Relaxed structures: Ni2Pd2Au3In2

The Pd and Ni atoms of Ni2Pd2Au3In2 were arranged in different patterns on the sites that they share. All patterns used one cell of 18 atoms with 8 of these sites, and the atoms and the lattice relaxed.

Ni2Pd2Au3In2 (P1), Cm order, relaxed in r2SCAN:
18
Lattice="-4.2925 2.0333 0.1 4.2846 6.0838 -0.1056 -2.4341 -2.0213 -8.1486" pbc="T T T"
Ni 0.224 2.034 -7.311
Ni -4.064 0.009 -7.208
In -1.376 0.007 -6.396
In -1.38 4.066 -6.399
Pd 1.241 4.065 -5.561
Pd -3.048 2.04 -5.459
Au -0.345 2.035 -4.543
Au -0.349 6.094 -4.546
Au -2.064 0.003 -3.55
Au -2.068 4.061 -3.553
Ni 0.583 4.055 -2.732
Ni -3.706 2.03 -2.63
In -1.056 2.031 -1.771
In -1.06 6.089 -1.774
Pd 1.619 6.087 -0.944
Pd -2.67 4.062 -0.841
Au 4.276 6.083 -0.114
Au -0.012 4.058 -0.011

Ni2Pd2Au3In2 (P1), Cm order, relaxed in PBEsol:
18
Lattice="-4.2594 2.0216 0.0918 4.2525 6.0505 -0.0958 -2.4307 -2.0119 -8.0909" pbc="T T T"
Ni 0.209 2.022 -7.256
Ni -4.047 0.007 -7.162
In -1.381 0.006 -6.347
In -1.384 4.042 -6.349
Pd 1.22 4.041 -5.503
Pd -3.036 2.026 -5.409
Au -0.355 2.022 -4.508
Au -0.358 6.058 -4.51
Au -2.056 0.002 -3.532
Au -2.06 4.038 -3.534
Ni 0.581 4.033 -2.719
Ni -3.675 2.018 -2.625
In -1.046 2.019 -1.762
In -1.05 6.055 -1.764
Pd 1.606 6.053 -0.931
Pd -2.65 4.039 -0.838
Au 4.243 6.05 -0.101
Au -0.012 4.036 -0.007

Ni2Pd2Au3In2 (P1), P1 order, relaxed in PBEsol:
18
Lattice="-4.1283 2.0639 -0.0257 4.1331 6.2012 0.0414 -2.5963 -2.0834 -8.2169" pbc="T T T"
Pd -4.125 -0.02 -7.367
Ni -0.023 2.045 -7.303
In -1.517 4.103 -6.452
In -1.532 0.002 -6.399
Pd -3.092 2.067 -5.528
Pd 1.064 4.107 -5.503
Au -0.488 2.059 -4.573
Au -0.466 6.185 -4.499
Au -2.104 4.123 -3.601
Au -2.096 -0.01 -3.534
Ni -3.616 2.043 -2.737
Ni 0.499 4.142 -2.701
In -1.061 2.058 -1.834
In -1.078 6.199 -1.783
Pd -2.618 4.128 -0.889
Ni 1.557 6.216 -0.896
Au 0.061 4.245 -0.056
Au -0.042 8.157 -0.084

Ni2Pd2Au3In2 (P-1), P-1 order with 57% unlike pairs, relaxed in PBEsol:
{"group": "P-1", "cell": {"a": 4.616, "b": 7.466, "c": 8.86, "alpha": 68.6, "beta": 80.75, "gamma": 82.73}, "sites": [["Au", "1b", 0, 0, 0.5], ["Au", "1h", 0.5, 0.5, 0.5], ["Au", "2i", 0.212, 0.556, 0.0655], ["Au", "2i", 0.2829, 0.9509, 0.9446], ["In", "2i", 0.1083, 0.7667, 0.2836], ["In", "2i", 0.3952, 0.7144, 0.72], ["Ni", "2i", 0.0479, 0.39, 0.3943], ["Ni", "2i", 0.3329, 0.3358, 0.8278], ["Pd", "2i", 0.1614, 0.168, 0.1695], ["Pd", "2i", 0.4402, 0.1127, 0.6109]]}

Ni2Pd2Au3In2 (P-1), P-1 order with 43% unlike pairs, relaxed in r2SCAN:
{"group": "P-1", "cell": {"a": 4.588, "b": 7.549, "c": 9.048, "alpha": 67.79, "beta": 79.85, "gamma": 84.22}, "sites": [["Au", "2i", 0.0275, 0.7053, 0.9472], ["Au", "2i", 0.2385, 0.2568, 0.5161], ["Au", "2i", 0.4539, 0.8049, 0.074], ["In", "2i", 0.1435, 0.4716, 0.7172], ["In", "2i", 0.3545, 0.0197, 0.2788], ["Ni", "2i", 0.0878, 0.0816, 0.8366], ["Ni", "2i", 0.3093, 0.6318, 0.3963], ["Pd", "2i", 0.1988, 0.8614, 0.6079], ["Pd", "2i", 0.4083, 0.4092, 0.1784]]}

Ni2Pd2Au3In2 (P-1), P-1 order with 43% unlike pairs, relaxed in PBEsol:
{"group": "P-1", "cell": {"a": 4.556, "b": 7.501, "c": 8.982, "alpha": 67.76, "beta": 79.75, "gamma": 84.38}, "sites": [["Au", "2i", 0.0275, 0.7038, 0.9473], ["Au", "2i", 0.2398, 0.2563, 0.5148], ["Au", "2i", 0.4556, 0.8048, 0.0717], ["In", "2i", 0.1429, 0.4709, 0.7169], ["In", "2i", 0.3553, 0.0197, 0.2781], ["Ni", "2i", 0.0869, 0.0809, 0.8374], ["Ni", "2i", 0.3086, 0.6325, 0.3956], ["Pd", "2i", 0.1985, 0.8615, 0.6077], ["Pd", "2i", 0.4103, 0.41, 0.1771]]}
